Relaxed structures: Ti2MoAl2

In Ti2MoAl2, a fraction x of the Ti atoms was replaced by Nb. Every composition used one cell of 10 atoms with 4 of these sites, and the atoms and the lattice relaxed.

Ti2MoAl2 (P-1), relaxed in r2SCAN (VASP):
{"group": "P-1", "cell": {"a": 2.834, "b": 4.429, "c": 6.827, "alpha": 108.92, "beta": 100.81, "gamma": 90.01}, "sites": [["Al", "2i", 0.4924, 0.1936, 0.3873], ["Mo", "1a", 0, 0, 0], ["Ti", "2i", 0.1533, 0.3969, 0.7939]]}

Ti2MoAl2 (P-1), relaxed in PBEsol (VASP):
{"group": "P-1", "cell": {"a": 2.812, "b": 4.399, "c": 6.803, "alpha": 108.85, "beta": 100.88, "gamma": 90.01}, "sites": [["Al", "2i", 0.4977, 0.1935, 0.3869], ["Mo", "1a", 0, 0, 0], ["Ti", "2i", 0.1536, 0.3982, 0.7965]]}

Ti3NbMo2Al4 (P1), relaxed in PBEsol (VASP):
10
Lattice="-0.5714 4.4249 2.7448 -0.572 -4.4253 2.7453 6.477 -2.2121 -0.0007" pbc="T T T"
Al 3.675 -2.216 1.391
Al 2.216 -0.002 1.367
Ti 0.857 -2.218 2.318
Ti 0.848 2.217 2.319
Mo -0.564 -4.415 2.737
Mo -0.558 -0.01 2.737
Nb 4.452 -4.424 3.169
Ti 4.518 -0.001 3.171
Al 3.099 -2.208 4.137
Al 1.647 0.001 4.102

TiNbMoAl2 (P-1), relaxed in PBEsol (VASP):
{"group": "P-1", "cell": {"a": 5.247, "b": 5.251, "c": 6.898, "alpha": 80.27, "beta": 67.68, "gamma": 64.33}, "sites": [["Al", "2i", 0.1578, 0.6469, 0.3878], ["Al", "2i", 0.3438, 0.8499, 0.6117], ["Mo", "1a", 0, 0, 0], ["Mo", "1e", 0.5, 0.5, 0], ["Nb", "2i", 0.2736, 0.1184, 0.2134], ["Ti", "2i", 0.2214, 0.3799, 0.796]]}

TiNb3Mo2Al4 (P1), relaxed in PBEsol (VASP):
10
Lattice="-0.6031 4.4657 2.7235 -0.5995 -4.4657 2.7243 6.5848 -2.2356 -0.0462" pbc="T T T"
Al 2.275 0 1.318
Al 3.72 -2.238 1.358
Nb 0.875 -2.236 2.272
Nb 0.87 2.235 2.28
Mo 5.978 -6.69 2.68
Mo 5.978 -2.248 2.68
Nb 4.478 -4.47 3.13
Ti 4.532 0 3.132
Al 1.674 -0.001 4.034
Al 3.118 -2.232 4.078

Nb2MoAl2 (P-1), relaxed in r2SCAN (VASP):
{"group": "P-1", "cell": {"a": 2.818, "b": 4.505, "c": 6.954, "alpha": 71.19, "beta": 79.66, "gamma": 89.99}, "sites": [["Al", "2i", 0.0955, 0.8048, 0.3906], ["Mo", "1a", 0, 0, 0], ["Nb", "2i", 0.3788, 0.6059, 0.788]]}

Nb2MoAl2 (P-1), relaxed in PBEsol (VASP):
{"group": "P-1", "cell": {"a": 2.798, "b": 4.469, "c": 6.933, "alpha": 71.25, "beta": 80.03, "gamma": 89.98}, "sites": [["Al", "2i", 0.0976, 0.8046, 0.3909], ["Mo", "1a", 0, 0, 0], ["Nb", "2i", 0.3777, 0.6049, 0.7902]]}
